Relaxed structures: GeSi2

In GeSi2, one Ge atom in 12 (site 4 of 4) was replaced by C, Ga or As. All runs used one cell of 36 atoms, in which the atoms and the lattice relaxed.

GeSi2 (Cm), relaxed in PBE (GPAW):
{"group": "Cm", "cell": {"a": 14.612, "b": 3.92, "c": 9.379, "beta": 106.0}, "sites": [["Ge", "2a", 0.0877, 0.5, 0.7425], ["Ge", "2a", 0.2014, 0, 0.4655], ["Ge", "2a", 0.2453, 0.5, 0.9264], ["Ge", "2a", 0.4233, 0.5, 0.4078], ["Si", "2a", 0.0344, 0.5, 0.1306], ["Si", "2a", 0.0759, 0, 0.5895], ["Si", "2a", 0.1308, 0, 0.1976], ["Si", "2a", 0.2574, 0, 0.0808], ["Si", "2a", 0.3003, 0.5, 0.5381], ["Si", "2a", 0.3698, 0.5, 0.7987], ["Si", "2a", 0.41, 0, 0.2526], ["Si", "2a", 0.4636, 0, 0.87]]}

C substituting for Ge (site 4 of 4) in GeSi2 (Cm), 1 in 12, relaxed in PBE (GPAW):
36
Lattice="-2.5546 0 8.9 -7.2128 -5.8075 0.0021 7.2128 -5.8075 -0.0021" pbc="T T T"
Si -3.708 -5.815 0.719
Si 3.505 -3.864 0.717
Si 3.453 -7.743 0.818
Si 0.186 -9.658 1.213
Si 0.186 -5.829 1.213
Si 0.174 -1.936 1.159
Si -5.83 -5.811 1.756
Si 1.383 -3.869 1.754
Si 1.413 -7.743 2.122
Si -1.917 -1.936 2.245
Si -1.96 -9.71 2.265
Si -1.96 -5.777 2.265
Ge -2.033 -7.743 3.632
Ge 4.958 -5.852 3.655
Ge -2.255 -3.827 3.658
C 1.715 -7.743 4.141
Ge -5.504 -5.747 4.139
Ge 1.709 -3.932 4.137
Si 2.743 -6.099 4.701
Si -4.47 -3.58 4.703
Si -4.194 -7.743 4.78
Si -0.072 -7.743 5.072
Si -7.657 -5.82 5.237
Si -0.444 -3.859 5.235
Ge -0.554 -9.631 6.538
Ge -0.554 -5.855 6.538
Ge -0.632 -1.936 6.618
Si -3.906 -7.743 7.101
Si 3.261 -5.848 7.059
Si -3.952 -3.831 7.061
Si -2.704 -9.663 7.701
Si -2.704 -5.824 7.701
Si -2.75 -1.936 7.744
Ge -6.024 -7.743 8.238
Ge 1.163 -5.826 8.281
Ge -6.049 -3.853 8.283

Ga substituting for Ge (site 4 of 4) in GeSi2 (Cm), 1 in 12, relaxed in PBE (GPAW):
36
Lattice="-2.5973 0 9.0377 -7.3247 -5.8587 0.0046 7.3247 -5.8587 -0.0046" pbc="T T T"
Si 3.552 -7.812 0.72
Si -3.766 -5.853 0.74
Si 3.558 -3.912 0.735
Si 0.164 -9.749 1.175
Si 0.164 -5.874 1.175
Si 0.162 -1.953 1.182
Si 1.415 -7.812 1.776
Si -5.921 -5.851 1.795
Si 1.404 -3.914 1.79
Si -1.966 -9.755 2.28
Si -1.966 -5.868 2.28
Si -1.976 -1.953 2.278
Ge -2.199 -7.812 3.716
Ge 5.144 -5.848 3.694
Ge -2.181 -3.916 3.699
Ga 1.726 -7.812 4.186
Ge -5.579 -5.844 4.214
Ge 1.746 -3.92 4.209
Si -4.334 -7.812 4.866
Si 3.02 -5.871 4.861
Si -4.304 -3.893 4.866
Si -0.407 -7.812 5.318
Si -7.731 -5.848 5.328
Si -0.407 -3.917 5.324
Ge -0.667 -9.751 6.719
Ge -0.667 -5.872 6.719
Ge -0.646 -1.953 6.71
Si -3.987 -7.812 7.221
Si 3.343 -5.852 7.202
Si -3.982 -3.912 7.207
Si -2.798 -9.772 7.875
Si -2.798 -5.851 7.875
Si -2.793 -1.953 7.863
Ge -6.137 -7.812 8.374
Ge 1.194 -5.86 8.351
Ge -6.131 -3.904 8.356

As substituting for Ge (site 4 of 4) in GeSi2 (Cm), 1 in 12, relaxed in PBE (GPAW):
36
Lattice="-2.5434 0 9.0378 -7.289 -5.8765 -0.0288 7.289 -5.8765 0.0288" pbc="T T T"
Si 3.543 -7.835 0.748
Si -3.74 -5.879 0.718
Si 3.549 -3.915 0.746
Si 0.164 -9.806 1.177
Si 0.164 -5.865 1.177
Si 0.165 -1.959 1.18
Si 1.377 -7.835 1.753
Si -5.889 -5.879 1.762
Si 1.4 -3.915 1.791
Si -1.965 -9.8 2.272
Si -1.965 -5.87 2.272
Si -1.971 -1.959 2.272
Ge -2.135 -7.835 3.665
Ge 5.133 -5.882 3.709
Ge -2.156 -3.912 3.68
As 1.765 -7.835 4.206
Ge -5.546 -5.882 4.176
Ge 1.743 -3.912 4.205
Si -4.263 -7.835 4.858
Si 3.017 -5.848 4.911
Si -4.272 -3.946 4.882
Si -0.407 -7.835 5.342
Si -7.693 -5.884 5.302
Si -0.404 -3.91 5.331
Ge -0.587 -9.805 6.715
Ge -0.587 -5.865 6.715
Ge -0.603 -1.959 6.721
Si -3.923 -7.835 7.208
Si -3.923 -3.912 7.226
Si 3.366 -5.882 7.255
Si -2.74 -9.788 7.855
Si -2.74 -5.883 7.855
Si -2.741 -1.959 7.869
Ge -6.067 -7.835 8.358
Ge 1.22 -5.875 8.398
Ge -6.069 -3.919 8.369
